Relaxed structures: GaN

The outermost plane of Ga on both faces of a (10-10) film of GaN was replaced by Al, Sc or In. The film has 12 atoms in its cell. They relaxed, at the in-plane lattice that an earlier step gave it.

A (10-10) film of GaN, about 8 Å thick, relaxed in PBEsol (VASP):
12
Lattice="3.1815 0 0 0 5.1836 0 0 0 19.429" pbc="T T F"
N 1.591 3.258 6.52
Ga 1.591 5.048 6.789
Ga 0 2.632 7.304
N 0 0.691 7.399
Ga 0 0.018 9.322
N 0 3.257 9.252
Ga 1.591 2.609 10.107
N 1.591 0.665 10.177
N 1.591 3.283 12.03
Ga 1.591 0.04 12.125
Ga 0 2.456 12.64
N 0 0.666 12.909

A (10-10) film of GaN, about 8 Å thick, with Al for the outermost Ga, relaxed in PBEsol (VASP):
12
Lattice="3.1815 0 0 0 5.1836 0 0 0 19.39" pbc="T T F"
N 1.591 3.312 6.561
Al 1.591 5.071 6.81
N 0 0.666 7.341
Ga 0 2.631 7.29
N 0 3.231 9.253
Ga 0 5.177 9.291
N 1.591 0.639 10.137
Ga 1.591 2.585 10.099
N 1.591 3.258 12.049
Ga 1.591 0.039 12.1
Al 0 2.479 12.58
N 0 0.72 12.829

A (10-10) film of GaN, about 8 Å thick, with Sc for the outermost Ga, relaxed in PBEsol (VASP):
12
Lattice="3.1815 0 0 0 5.1836 0 0 0 19.39" pbc="T T F"
Sc 1.591 0.032 6.381
N 1.591 3.216 6.409
Ga 0 2.645 7.32
N 0 0.642 7.438
N 0 3.211 9.211
Ga 0 5.157 9.282
Ga 1.591 2.565 10.108
N 1.591 0.619 10.179
N 1.591 3.234 11.952
Ga 1.591 0.053 12.07
N 0 0.624 12.981
Sc 0 2.624 13.009

A (10-10) film of GaN, about 8 Å thick, with In for the outermost Ga, relaxed in PBEsol (VASP):
12
Lattice="3.1815 0 0 0 5.1836 0 0 0 19.39" pbc="T T F"
N 1.591 3.062 6.324
In 1.591 5.114 6.43
Ga 0 2.646 7.291
N 0 0.747 7.489
N 0 3.29 9.188
Ga 0 0.043 9.312
Ga 1.591 2.635 10.078
N 1.591 0.698 10.202
N 1.591 3.339 11.901
Ga 1.591 0.054 12.099
In 0 2.522 12.96
N 0 0.47 13.066
